Relaxed structures: BaBiO3

Shear strain was applied to BaBiO3 between [010] and [001]. The strain is the decrease of the right angle between them, in hundredths of a radian. Only the atoms relaxed in the strained cells.

BaBiO3 (C2/m), +2.25% shear strain between [010] and [001], relaxed in PBEsol (VASP):
{"group": "P-1", "cell": {"a": 6.102, "b": 6.131, "c": 6.138, "alpha": 119.28, "beta": 119.45, "gamma": 90.3}, "sites": [["Ba", "2i", 0.2451, 0.7427, 0.4967], ["Bi", "1a", 0, 0, 0], ["Bi", "1e", 0.5, 0.5, 0], ["O", "2i", 0.207, 0.3104, 0.0013], ["O", "2i", 0.234, 0.2873, 0.5153], ["O", "2i", 0.3297, 0.812, 0.0434]]}

BaBiO3 (C2/m), +4.5% shear strain between [010] and [001], relaxed in PBEsol (VASP):
{"group": "P-1", "cell": {"a": 6.068, "b": 6.096, "c": 6.139, "alpha": 118.71, "beta": 118.89, "gamma": 90.95}, "sites": [["Ba", "2i", 0.2472, 0.7447, 0.4976], ["Bi", "1a", 0, 0, 0], ["Bi", "1e", 0.5, 0.5, 0], ["O", "2i", 0.2006, 0.3152, 0.9996], ["O", "2i", 0.245, 0.2773, 0.5158], ["O", "2i", 0.326, 0.808, 0.026]]}

BaBiO3 (C2/m), +6.75% shear strain between [010] and [001], relaxed in PBEsol (VASP):
{"group": "P-1", "cell": {"a": 6.034, "b": 6.061, "c": 6.141, "alpha": 118.14, "beta": 118.33, "gamma": 91.61}, "sites": [["Ba", "2i", 0.2494, 0.7471, 0.498], ["Bi", "1a", 0, 0, 0], ["Bi", "1e", 0.5, 0.5, 0], ["O", "2i", 0.1961, 0.3193, 0.9991], ["O", "2i", 0.2544, 0.2675, 0.5167], ["O", "2i", 0.3218, 0.8034, 0.0108]]}
